Hg2PbBi5 (Cm)

Hg2PbBi5 was built from Hg2InBi5 (Cm) by replacing In by Pb.

Structure relaxed by PBEsol in the program VASP. Also run on that structure: the hybrid HSE06 (VASP). Relaxed separately: the machine-learned potential PET-OMat-S.

Computing times, on virtual CPUs of a shared Intel Xeon server
Method | k-points | One run
PBEsol (VASP) | 7×7×8 | 3 min on 4 CPUs
HSE06 (VASP) | 6×6×6 | 54 min on 16 CPUs
PET-OMat-S | n/a | under 1 s on 1 CPU
One run is the wall time to compute the 8-atom cell from scratch, at fixed geometry with those k-points, plus any analysis of its bands, orbitals and charges, which differs between methods. HSE06 (VASP) takes its exact exchange from every second k-point along each axis.

HSE06 tends to make a metal's bands too wide and its moments too large, so a GGA is often nearer to measurement. The density of states is a broadened average over interpolated bands, and can be 20% or more from the value at the Fermi level itself.

Property | Method and value
Formation energy (eV/atom) | PBEsol gives 0.044, PET-OMat-S gives 0.089
Volume per atom (Å³) | PBEsol gives 29.17, PET-OMat-S gives 32.10
Density of states at E_F (states/eV per atom) | PBEsol gives 0.49, HSE06 gives 0.40

It has no band gap in PBEsol, and the states at the Fermi level are mainly Bi p. It has none in HSE06 either. r2SCAN in the program VASP has no result, as its relaxation didn't settle in 14 steps.

At 0 K, PET-OMat-S finds almost no stiffness against one strain. In PBEsol it is unstable against its elements.

The crystal is monoclinic (Cm). Its primitive cell in POSCAR format:
Hg2PbBi5
1.0
4.8558 -4.4387 0.052
4.8558 4.4387 0.052
-4.3458 0 5.3665
Pb Hg Bi
1 2 5
Direct
0.0461 0.0461 0.4492
0.0281 0.0281 0.9894
0.4231 0.4231 0.4595
0.4289 0.4289 0.0249
0.8894 0.5015 0.9443
0.5015 0.8894 0.9443
0.9644 0.5749 0.4938
0.5749 0.9644 0.4938